Crystal record: Nd5Cr2C6 (R-3m)

The starting structure is that of Ce5Fe2B6 (R-3m), with Ce replaced by Nd, Fe replaced by Cr, and B replaced by C.

VASP relaxed the atoms and the lattice in PBE, with PBE PAW potentials (C, Cr_pv, Nd_3), a 520 eV cutoff, Gaussian smearing of 0.1 eV and 6×6×6 k-points along the computed cell's own vectors. The spins are collinear and spin–orbit coupling is left out, so no moment has an orbital part. An atom's moment is the part within a sphere round it, so the atoms' moments needn't add up to the cell's. In a test, such moments on V to Ni lay typically 0.2 to 0.4 μB from measured ordered moments. In a test, a search of spin orders like the one below ended with antiparallel spins for three in four known antiferromagnets, and with parallel ones for seven in eight ferromagnets.

Computing times, on virtual CPUs of a shared Intel Xeon server
Method | k-points | Work | Runs | Total CPU time
PBE (VASP) | 6×6×6 | 1 cell of 13 atoms, relaxed | 8 | 6 h
A total includes any relaxation, mostly from another method's geometry, and further runs for band edges, spin states, other properties or references, whose cells and meshes can differ.

A machine-learned potential finds that the relaxed structure, once disturbed, distorts and gains about 136 meV per atom or more. The 4f electrons of Nd are frozen in the core, as in Nd³⁺, so no computed moment includes theirs. By Hund's rules the free ion has 3.27 μB, from spin and orbit together, and a crystal's field can lower that. The PBE formation energy is against the pure elements, each relaxed by the same method, and has no fitted corrections. In a test on known compounds, such values lay typically 0.05 eV per atom from measured enthalpies, and over 0.18 in one case of ten.

The crystal is trigonal, R-3m (No. 166, hexagonal axes), with a = 5.560 Å, c = 24.345 Å. These and the sites are of the conventional cell, and the computed one has 13 atoms.

Element | Site | Position | Spin moment in PBE, without the 4f electrons of Nd (μB)
C | 18g | 0, 0.2630, 1/2 | −0.05
Cr | 6c | 0, 0, 0.1299 | 1.58
Nd | 3a | 0, 0, 0 | −0.13
Nd | 6c | 0, 0, 0.2452 | −0.09
Nd | 6c | 0, 0, 0.4066 | −0.11

Property | Method and value
Net spin moment of the 13-atom cell, without the 4f electrons of Nd | PBE gives 1.98 μB
Formation energy | PBE gives 0.429 eV/atom
Volume | PBE gives 16.71 Å³ per atom

In PBE the state given has parallel spins, and no gap or one of under 0.1 eV. Its spins started with sizes of 3 μB on Cr. The crystal was first relaxed from a start with parallel spins, and two other patterns of signs were then tried at that geometry. The first state is the one given. The nearest other had antiparallel spins that cancel, and lay 22 meV per atom of Cr above it. An order that wasn't tried may lie lower. The relaxation kept the symmetry of the atoms and their starting spins. Any distortions of under 0.02 Å were then averaged out.

As the formation energy is positive, the crystal is unstable against its elements in this method.